Relaxed structures: CsRbCl2

Films of CsRbCl2 with (110) faces were cut to different thicknesses. Each has the bulk's composition, and bare surfaces. Indices refer to the conventional cell of the ordered crystal (P4/mmm). On the cubic axes of the simpler crystal in which Cs and Rb aren't told apart, (110) is of the type {100}. The in-plane lattice was held at the bulk's, and all atoms relaxed.

The (110) surface of CsRbCl2 (P4/mmm), 6.7 Å film, relaxed in PBEsol (GPAW):
8
Lattice="6.7307 0 0 0 6.7318 0 0 0 16.3659" pbc="T T F"
Cs 0 3.366 6.431
Cl 0 0 6.538
Rb 3.365 0 6.614
Cl 3.365 3.366 6.568
Cl 3.365 0 9.798
Cl 0 3.366 9.828
Rb 3.365 3.366 9.751
Cs 0 0 9.935

The (110) surface of CsRbCl2 (P4/mmm), 10.1 Å film, relaxed in PBEsol (GPAW):
12
Lattice="6.7307 0 0 0 6.7318 0 0 0 19.7318" pbc="T T F"
Cl 0 0 6.441
Cs 0 3.366 6.435
Rb 3.365 0 6.63
Cl 3.365 3.366 6.628
Cs 0 0 9.866
Cl 3.365 0 9.866
Cl 0 3.366 9.866
Rb 3.365 3.366 9.866
Rb 3.365 0 13.102
Cl 3.365 3.366 13.104
Cl 0 0 13.291
Cs 0 3.366 13.297

The (110) surface of CsRbCl2 (P4/mmm), 13.5 Å film, relaxed in PBEsol (GPAW):
16
Lattice="6.7307 0 0 0 6.7318 0 0 0 23.0978" pbc="T T F"
Cl 0 0 6.437
Cs 0 3.366 6.39
Rb 3.365 0 6.663
Cl 3.365 3.366 6.652
Cl 0 3.366 9.799
Cs 0 0 9.857
Cl 3.365 0 9.903
Rb 3.365 3.366 9.884
Rb 3.365 0 13.214
Cs 0 3.366 13.24
Cl 3.365 3.366 13.195
Cl 0 0 13.299
Cl 3.365 0 16.446
Rb 3.365 3.366 16.434
Cs 0 0 16.708
Cl 0 3.366 16.661
